Relaxed structures: Sn3Ge2Si3

Hydrostatic pressure was applied to Sn3Ge2Si3. The atoms and the lattice relaxed at each pressure.

Sn3Ge2Si3 (P3m1), relaxed in PBEsol (GPAW):
{"group": "P3m1", "cell": {"a": 4.135, "c": 13.897}, "sites": [["Ge", "1a", 0, 0, 0.2861], ["Ge", "1c", "2/3", "1/3", 0.7183], ["Si", "1a", 0, 0, 0.4609], ["Si", "1a", 0, 0, 0.7693], ["Si", "1c", "2/3", "1/3", 0.2344], ["Sn", "1a", 0, 0, 0.9552], ["Sn", "1c", "2/3", "1/3", 0.0487], ["Sn", "1c", "2/3", "1/3", 0.5269]]}

Sn3Ge2Si3 (P3m1), at 1 GPa, relaxed in r2SCAN (VASP):
{"group": "P3m1", "cell": {"a": 4.122, "c": 13.88}, "sites": [["Ge", "1a", 0, 0, 0.2865], ["Ge", "1c", "2/3", "1/3", 0.7182], ["Si", "1a", 0, 0, 0.4605], ["Si", "1a", 0, 0, 0.7692], ["Si", "1c", "2/3", "1/3", 0.2346], ["Sn", "1a", 0, 0, 0.955], ["Sn", "1c", "2/3", "1/3", 0.0491], ["Sn", "1c", "2/3", "1/3", 0.5269]]}

Sn3Ge2Si3 (P3m1), at 1 GPa, relaxed in PBEsol (GPAW):
{"group": "P3m1", "cell": {"a": 4.112, "c": 13.831}, "sites": [["Ge", "1a", 0, 0, 0.2861], ["Ge", "1c", "2/3", "1/3", 0.7184], ["Si", "1a", 0, 0, 0.4609], ["Si", "1a", 0, 0, 0.7691], ["Si", "1c", "2/3", "1/3", 0.2346], ["Sn", "1a", 0, 0, 0.9549], ["Sn", "1c", "2/3", "1/3", 0.049], ["Sn", "1c", "2/3", "1/3", 0.5272]]}

Sn3Ge2Si3 (P3m1), at 2 GPa, relaxed in r2SCAN (VASP):
{"group": "P3m1", "cell": {"a": 4.1, "c": 13.822}, "sites": [["Ge", "1a", 0, 0, 0.2864], ["Ge", "1c", "2/3", "1/3", 0.7182], ["Si", "1a", 0, 0, 0.4605], ["Si", "1a", 0, 0, 0.769], ["Si", "1c", "2/3", "1/3", 0.2348], ["Sn", "1a", 0, 0, 0.9547], ["Sn", "1c", "2/3", "1/3", 0.0494], ["Sn", "1c", "2/3", "1/3", 0.5271]]}

Sn3Ge2Si3 (P3m1), at 2 GPa, relaxed in PBEsol (GPAW):
{"group": "P3m1", "cell": {"a": 4.091, "c": 13.772}, "sites": [["Ge", "1a", 0, 0, 0.286], ["Ge", "1c", "2/3", "1/3", 0.7184], ["Si", "1a", 0, 0, 0.4608], ["Si", "1a", 0, 0, 0.7688], ["Si", "1c", "2/3", "1/3", 0.2348], ["Sn", "1a", 0, 0, 0.9546], ["Sn", "1c", "2/3", "1/3", 0.0493], ["Sn", "1c", "2/3", "1/3", 0.5273]]}

Sn3Ge2Si3 (P3m1), at 3 GPa, relaxed in r2SCAN (VASP):
{"group": "P3m1", "cell": {"a": 4.08, "c": 13.768}, "sites": [["Ge", "1a", 0, 0, 0.2864], ["Ge", "1c", "2/3", "1/3", 0.7183], ["Si", "1a", 0, 0, 0.4604], ["Si", "1a", 0, 0, 0.7688], ["Si", "1c", "2/3", "1/3", 0.2349], ["Sn", "1a", 0, 0, 0.9543], ["Sn", "1c", "2/3", "1/3", 0.0496], ["Sn", "1c", "2/3", "1/3", 0.5273]]}

Sn3Ge2Si3 (P3m1), at 3 GPa, relaxed in PBEsol (GPAW):
{"group": "P3m1", "cell": {"a": 4.07, "c": 13.717}, "sites": [["Ge", "1a", 0, 0, 0.286], ["Ge", "1c", "2/3", "1/3", 0.7184], ["Si", "1a", 0, 0, 0.4607], ["Si", "1a", 0, 0, 0.7686], ["Si", "1c", "2/3", "1/3", 0.235], ["Sn", "1a", 0, 0, 0.9542], ["Sn", "1c", "2/3", "1/3", 0.0495], ["Sn", "1c", "2/3", "1/3", 0.5275]]}
